Relaxed structures: Mg3RhPd2Ga3

One point defect at a time was put into Mg3RhPd2Ga3: Mg vacancy; Rh-on-Mg antisite; Rh-on-Ga antisite. The perfect cell has 27 atoms. Its lattice was held, and the atoms relaxed.

Mg3RhPd2Ga3 (P-62m), relaxed in r2SCAN:
{"group": "P-62m", "cell": {"a": 7.176, "c": 3.267}, "sites": [["Ga", "3g", 0, 0.7258, 0.5], ["Mg", "3f", 0, 0.3891, 0], ["Pd", "2d", "1/3", "2/3", 0.5], ["Rh", "1a", 0, 0, 0]]}

Mg3RhPd2Ga3 (P-62m), relaxed in PBEsol:
{"group": "P-62m", "cell": {"a": 7.215, "c": 3.18}, "sites": [["Ga", "3g", 0, 0.2774, 0.5], ["Mg", "3f", 0, 0.6134, 0], ["Pd", "2d", "1/3", "2/3", 0.5], ["Rh", "1a", 0, 0, 0]]}

A neutral Mg vacancy in Mg3RhPd2Ga3 (P-62m), 27-atom cell, relaxed in r2SCAN:
{"group": "Amm2", "cell": {"a": 9.801, "b": 12.428, "c": 7.176}, "sites": [["Ga", "2b", 0.5, 0, 0.7554], ["Ga", "4c", 0.1546, 0, 0.7104], ["Ga", "4e", 0.5, 0.1226, 0.1211], ["Ga", "8f", 0.1512, 0.1381, 0.147], ["Mg", "4c", 0.3314, 0, 0.3938], ["Mg", "4d", 0, 0.1908, 0.8096], ["Mg", "8f", 0.3319, 0.1971, 0.8023], ["Pd", "4e", 0.5, 0.167, 0.4989], ["Pd", "8f", 0.1585, 0.1661, 0.4992], ["Rh", "2a", 0, 0, 0.9935], ["Rh", "4c", 0.302, 0, 0.0029]]}

A neutral Mg vacancy in Mg3RhPd2Ga3 (P-62m), 27-atom cell, relaxed in PBEsol:
{"group": "Amm2", "cell": {"a": 9.539, "b": 12.497, "c": 7.215}, "sites": [["Ga", "2b", 0.5, 0, 0.7279], ["Ga", "4c", 0.1596, 0, 0.7149], ["Ga", "4e", 0.5, 0.1375, 0.1375], ["Ga", "8f", 0.1593, 0.1376, 0.1425], ["Mg", "4c", 0.3288, 0, 0.3899], ["Mg", "4d", 0, 0.1924, 0.8074], ["Mg", "8f", 0.3302, 0.1939, 0.8056], ["Pd", "4e", 0.5, 0.1665, 0.5], ["Pd", "8f", 0.1603, 0.1651, 0.4976], ["Rh", "2a", 0, 0, 0.9958], ["Rh", "4c", 0.3284, 0, 0.0048]]}

A neutral Rh-on-Mg antisite in Mg3RhPd2Ga3 (P-62m), 27-atom cell, relaxed in r2SCAN:
{"group": "Amm2", "cell": {"a": 9.801, "b": 12.428, "c": 7.176}, "sites": [["Ga", "2b", 0.5, 0, 0.746], ["Ga", "4c", 0.1412, 0, 0.6923], ["Ga", "4e", 0.5, 0.1171, 0.1191], ["Ga", "8f", 0.1495, 0.1298, 0.1615], ["Mg", "4c", 0.3259, 0, 0.3918], ["Mg", "4d", 0, 0.191, 0.8149], ["Mg", "8f", 0.3355, 0.1982, 0.8026], ["Pd", "4e", 0.5, 0.1632, 0.4958], ["Pd", "8f", 0.1635, 0.1788, 0.51], ["Rh", "2a", 0, 0, 0.3802], ["Rh", "2a", 0, 0, 0.9833], ["Rh", "4c", 0.2985, 0, 0.9831]]}

A neutral Rh-on-Mg antisite in Mg3RhPd2Ga3 (P-62m), 27-atom cell, relaxed in PBEsol:
{"group": "Amm2", "cell": {"a": 9.539, "b": 12.497, "c": 7.215}, "sites": [["Ga", "2b", 0.5, 0, 0.7293], ["Ga", "4c", 0.1453, 0, 0.695], ["Ga", "4e", 0.5, 0.1263, 0.1299], ["Ga", "8f", 0.153, 0.1312, 0.1585], ["Mg", "4c", 0.3239, 0, 0.3884], ["Mg", "4d", 0, 0.1905, 0.814], ["Mg", "8f", 0.3335, 0.1958, 0.805], ["Pd", "4e", 0.5, 0.1641, 0.4967], ["Pd", "8f", 0.1631, 0.177, 0.5082], ["Rh", "2a", 0, 0, 0.3786], ["Rh", "2a", 0, 0, 0.9852], ["Rh", "4c", 0.3108, 0, 0.9862]]}

A neutral Rh-on-Ga antisite in Mg3RhPd2Ga3 (P-62m), 27-atom cell, relaxed in r2SCAN:
{"group": "Amm2", "cell": {"a": 9.801, "b": 12.428, "c": 7.176}, "sites": [["Ga", "4c", 0.3339, 0, 0.7186], ["Ga", "4d", 0, 0.1212, 0.1187], ["Ga", "8f", 0.3409, 0.141, 0.1467], ["Mg", "2b", 0.5, 0, 0.3915], ["Mg", "4c", 0.1594, 0, 0.4039], ["Mg", "4e", 0.5, 0.1895, 0.8066], ["Mg", "8f", 0.1597, 0.1876, 0.7946], ["Pd", "4d", 0, 0.1749, 0.482], ["Pd", "8f", 0.3324, 0.1694, 0.5005], ["Rh", "2a", 0, 0, 0.7578], ["Rh", "2b", 0.5, 0, 0.9986], ["Rh", "4c", 0.1986, 0, 0.0129]]}

A neutral Rh-on-Ga antisite in Mg3RhPd2Ga3 (P-62m), 27-atom cell, relaxed in PBEsol:
{"group": "Amm2", "cell": {"a": 9.539, "b": 12.497, "c": 7.215}, "sites": [["Ga", "4c", 0.3293, 0, 0.7176], ["Ga", "4d", 0, 0.1283, 0.1261], ["Ga", "8f", 0.3378, 0.1412, 0.1467], ["Mg", "2b", 0.5, 0, 0.3893], ["Mg", "4c", 0.1607, 0, 0.3986], ["Mg", "4e", 0.5, 0.1893, 0.8073], ["Mg", "8f", 0.1606, 0.1869, 0.7984], ["Pd", "4d", 0, 0.1742, 0.4847], ["Pd", "8f", 0.3322, 0.1692, 0.5006], ["Rh", "2a", 0, 0, 0.7388], ["Rh", "2b", 0.5, 0, 0.9969], ["Rh", "4c", 0.1907, 0, 0.0118]]}
